Relaxed structures: CdSnO3

In CdSnO3, every Cd atom was replaced by Mg, Cu or Pb. Each began in the structure of CdSnO3, and the atoms and the lattice relaxed within its symmetry.

CdSnO3 (C2/m), relaxed in PBE (VASP):
{"group": "C2/m", "cell": {"a": 12.583, "b": 3.315, "c": 6.879, "beta": 100.91}, "sites": [["Cd", "4i", 0.2426, 0.5, 0.7799], ["O", "4i", 0.0067, 0, 0.8054], ["O", "4i", 0.1102, 0.5, 0.5288], ["O", "4i", 0.1645, 0.5, 0.0655], ["Sn", "2b", 0, 0.5, 0], ["Sn", "2c", 0, 0, 0.5]]}

MgSnO3 (C2/m), relaxed in PBE (VASP):
{"group": "C2/m", "cell": {"a": 12.225, "b": 3.273, "c": 6.878, "beta": 107.01}, "sites": [["Mg", "4i", 0.2457, 0, 0.3202], ["O", "4i", 0.018, 0.5, 0.7037], ["O", "4i", 0.1151, 0, 0.0777], ["O", "4i", 0.1748, 0, 0.5623], ["Sn", "2b", 0, 0.5, 0], ["Sn", "2c", 0, 0, 0.5]]}

CuSnO3 (C2/m), spin-polarized, relaxed in PBE (VASP):
{"group": "C2/m", "cell": {"a": 12.713, "b": 3.196, "c": 6.906, "beta": 108.19}, "sites": [["Cu", "4i", 0.2378, 0, 0.3193], ["O", "4i", 0.0134, 0.5, 0.702], ["O", "4i", 0.112, 0, 0.0806], ["O", "4i", 0.1738, 0, 0.5676], ["Sn", "2b", 0, 0.5, 0], ["Sn", "2c", 0, 0, 0.5]]}

PbSnO3 (C2/m), relaxed in PBE (VASP):
{"group": "C2/m", "cell": {"a": 13.137, "b": 3.287, "c": 6.994, "beta": 93.45}, "sites": [["O", "4i", 0.0076, 0, 0.1937], ["O", "4i", 0.1036, 0.5, 0.5077], ["O", "4i", 0.1581, 0.5, 0.0179], ["Pb", "4i", 0.2229, 0, 0.2367], ["Sn", "2b", 0, 0.5, 0], ["Sn", "2c", 0, 0, 0.5]]}

MgSnO3 (C2/m), held on the lattice of CdSnO3, relaxed in PBE (VASP):
{"group": "C2/m", "cell": {"a": 12.583, "b": 3.315, "c": 6.879, "beta": 100.91}, "sites": [["Mg", "4i", 0.241, 0.5, 0.8177], ["O", "4i", 0.0058, 0, 0.1952], ["O", "4i", 0.1125, 0.5, 0.5747], ["O", "4i", 0.1734, 0.5, 0.071], ["Sn", "2b", 0, 0.5, 0], ["Sn", "2c", 0, 0, 0.5]]}
